Relaxed structures: V2SSe3

Biaxial strain was applied to V2SSe3 in the (0001) plane. Positive strain is tensile. The atoms and the rest of the lattice relaxed, so that the only stress is the imposed one.

V2SSe3 (P3m1), -2% biaxial strain in the (0001) plane, spin-polarized, relaxed in PBE+D3(BJ) (GPAW):
{"group": "P3m1", "cell": {"a": 3.19, "c": 12.271}, "sites": [["S", "1a", 0, 0, 0.623], ["Se", "1a", 0, 0, 0.875], ["Se", "1c", "2/3", "1/3", 0.1215], ["Se", "1c", "2/3", "1/3", 0.3869], ["V", "1a", 0, 0, 0.2543], ["V", "1c", "2/3", "1/3", 0.7393]]}

V2SSe3 (P3m1), -1% biaxial strain in the (0001) plane, spin-polarized, relaxed in PBE+D3(BJ) (GPAW):
{"group": "P3m1", "cell": {"a": 3.223, "c": 12.205}, "sites": [["S", "1a", 0, 0, 0.6234], ["Se", "1a", 0, 0, 0.8751], ["Se", "1c", "2/3", "1/3", 0.1215], ["Se", "1c", "2/3", "1/3", 0.3865], ["V", "1a", 0, 0, 0.254], ["V", "1c", "2/3", "1/3", 0.7394]]}

V2SSe3 (P3m1), +1% biaxial strain in the (0001) plane, spin-polarized, relaxed in PBE+D3(BJ) (GPAW):
{"group": "P3m1", "cell": {"a": 3.288, "c": 12.051}, "sites": [["S", "1a", 0, 0, 0.6241], ["Se", "1a", 0, 0, 0.8757], ["Se", "1c", "2/3", "1/3", 0.121], ["Se", "1c", "2/3", "1/3", 0.3858], ["V", "1a", 0, 0, 0.2534], ["V", "1c", "2/3", "1/3", 0.74]]}

V2SSe3 (P3m1), +2% biaxial strain in the (0001) plane, spin-polarized, relaxed in PBE+D3(BJ) (GPAW):
{"group": "P3m1", "cell": {"a": 3.32, "c": 11.991}, "sites": [["S", "1a", 0, 0, 0.6244], ["Se", "1a", 0, 0, 0.8757], ["Se", "1c", "2/3", "1/3", 0.121], ["Se", "1c", "2/3", "1/3", 0.3855], ["V", "1a", 0, 0, 0.2533], ["V", "1c", "2/3", "1/3", 0.7401]]}

V2SSe3 (P3m1), +2% biaxial strain in the (0001) plane, other dimensions held, spin-polarized, relaxed in PBE+D3(BJ) (GPAW):
{"group": "P3m1", "cell": {"a": 3.32, "c": 12.122}, "sites": [["S", "1a", 0, 0, 0.6253], ["Se", "1a", 0, 0, 0.8744], ["Se", "1c", "2/3", "1/3", 0.1223], ["Se", "1c", "2/3", "1/3", 0.3845], ["V", "1a", 0, 0, 0.2535], ["V", "1c", "2/3", "1/3", 0.7399]]}
